Relaxed structures: KTaO3

In KTaO3, one Ta atom in 8 was replaced by Zr, Mo or Sn. All runs used one cell of 40 atoms, in which the atoms and the lattice relaxed.

Zr substituting for Ta in KTaO3 (Pm-3m), 1 in 8, spin-polarized, relaxed in r2SCAN:
{"group": "Pm-3m", "cell": {"a": 8.03}, "sites": [["K", "8g", 0.2495, 0.2495, 0.2495], ["O", "6e", 0, 0, 0.2586], ["O", "6f", 0.2505, 0.5, 0.5], ["O", "12h", 0, 0.2516, 0.5], ["Ta", "1b", 0.5, 0.5, 0.5], ["Ta", "3c", 0, 0.5, 0.5], ["Ta", "3d", 0, 0, 0.5], ["Zr", "1a", 0, 0, 0]]}

Zr substituting for Ta in KTaO3 (Pm-3m), 1 in 8, spin-polarized, relaxed in PBEsol:
{"group": "Pm-3m", "cell": {"a": 8.017}, "sites": [["K", "8g", 0.2494, 0.2494, 0.2494], ["O", "6e", 0, 0, 0.2581], ["O", "6f", 0.2505, 0.5, 0.5], ["O", "12h", 0, 0.2515, 0.5], ["Ta", "1b", 0.5, 0.5, 0.5], ["Ta", "3c", 0, 0.5, 0.5], ["Ta", "3d", 0, 0, 0.5], ["Zr", "1a", 0, 0, 0]]}

Mo substituting for Ta in KTaO3 (Pm-3m), 1 in 8, spin-polarized, relaxed in r2SCAN:
{"group": "Pm-3m", "cell": {"a": 7.964}, "sites": [["K", "8g", 0.2492, 0.2492, 0.2492], ["Mo", "1a", 0, 0, 0], ["O", "6e", 0, 0, 0.2467], ["O", "6f", 0.2499, 0.5, 0.5], ["O", "12h", 0, 0.2497, 0.5], ["Ta", "1b", 0.5, 0.5, 0.5], ["Ta", "3c", 0, 0.5, 0.5], ["Ta", "3d", 0, 0, 0.5]]}

Mo substituting for Ta in KTaO3 (Pm-3m), 1 in 8, spin-polarized, relaxed in PBEsol:
{"group": "Pm-3m", "cell": {"a": 7.952}, "sites": [["K", "8g", 0.2492, 0.2492, 0.2492], ["Mo", "1a", 0, 0, 0], ["O", "6e", 0, 0, 0.2463], ["O", "6f", 0.2499, 0.5, 0.5], ["O", "12h", 0, 0.2497, 0.5], ["Ta", "1b", 0.5, 0.5, 0.5], ["Ta", "3c", 0, 0.5, 0.5], ["Ta", "3d", 0, 0, 0.5]]}

Sn substituting for Ta in KTaO3 (Pm-3m), 1 in 8, spin-polarized, relaxed in r2SCAN:
{"group": "Pm-3m", "cell": {"a": 8.005}, "sites": [["K", "8g", 0.2487, 0.2487, 0.2487], ["O", "6e", 0, 0, 0.2569], ["O", "6f", 0.2504, 0.5, 0.5], ["O", "12h", 0, 0.2514, 0.5], ["Sn", "1a", 0, 0, 0], ["Ta", "1b", 0.5, 0.5, 0.5], ["Ta", "3c", 0, 0.5, 0.5], ["Ta", "3d", 0, 0, 0.5]]}

Sn substituting for Ta in KTaO3 (Pm-3m), 1 in 8, spin-polarized, relaxed in PBEsol:
{"group": "Pm-3m", "cell": {"a": 7.997}, "sites": [["K", "8g", 0.2488, 0.2488, 0.2488], ["O", "6e", 0, 0, 0.2571], ["O", "6f", 0.2504, 0.5, 0.5], ["O", "12h", 0, 0.2514, 0.5], ["Sn", "1a", 0, 0, 0], ["Ta", "1b", 0.5, 0.5, 0.5], ["Ta", "3c", 0, 0.5, 0.5], ["Ta", "3d", 0, 0, 0.5]]}
